Orthorhombic Au2ZnSiSe4 from first principles

This crystal was modelled from Cu2CdSiSe4 (Pmn21) by replacing Cu by Au, then replacing Cd by Zn.

Method
We optimised the atoms and lattice with plane-wave HSE06 in VASP, keeping the symmetry. For comparison we relaxed it with r2SCAN (VASP) and the machine-learned potential PET-OMat-S+D3(BJ).

Computing times, on virtual CPUs of a shared Intel Xeon server
Method | k-points | One run
HSE06 (VASP) | 2×2×3 | 5.8 min on 16 CPUs
r2SCAN (VASP) | 3×3×4 | 4.4 min on 4 CPUs
PET-OMat-S+D3(BJ) | n/a | under 1 s on 1 CPU
One run is the wall time to compute the 16-atom cell from scratch, at fixed geometry with those k-points, plus any analysis of its bands, orbitals and charges, which differs between methods. Semilocal runs correct the energies, forces and stresses of HSE06 (VASP) for a coarse k-mesh, and a single run's time leaves them out.

The HSE06 k-mesh is coarse, which can put its gap about 0.05 eV off.

Structure
The crystal is orthorhombic (Pmn21). Its primitive cell in extended XYZ format, in Å:
16
Lattice="7.8045 0 0 0 7.6992 0 0 0 6.7231" pbc="T T T"
Si 0 5.186 3.29
Si 3.902 2.514 6.652
Au 2.318 5.636 0.412
Au 1.584 2.063 3.773
Au 5.486 5.636 0.412
Au 6.221 2.063 3.773
Se 0 5.121 5.574
Se 3.902 2.579 2.213
Se 0 3.178 2.186
Se 3.902 4.522 5.548
Se 1.84 6.445 2.691
Se 2.063 1.254 6.052
Se 5.965 6.445 2.691
Se 5.742 1.254 6.052
Zn 0 2.717 5.998
Zn 3.902 4.982 2.636

Si has 4 Se at 2.28 to 2.31 Å.

Properties
Property | Method and value
Band gap (eV) | HSE06 gives 1.82, r2SCAN gives 1.29
Formation energy (eV/atom) | HSE06 gives −0.360, r2SCAN gives −0.330, PET-OMat-S+D3(BJ) gives −0.225
Volume per atom (Å³) | HSE06 gives 25.25, r2SCAN gives 24.45, PET-OMat-S+D3(BJ) gives 23.39
Bulk modulus (GPa) | PET-OMat-S+D3(BJ) gives 39

In HSE06 the gap is indirect. PBEsol in the program GPAW disagrees on the band gap, giving 0.73 eV.

Stability
At 0 K, PET-OMat-S+D3(BJ) finds no imaginary vibration in a supercell of 32 atoms.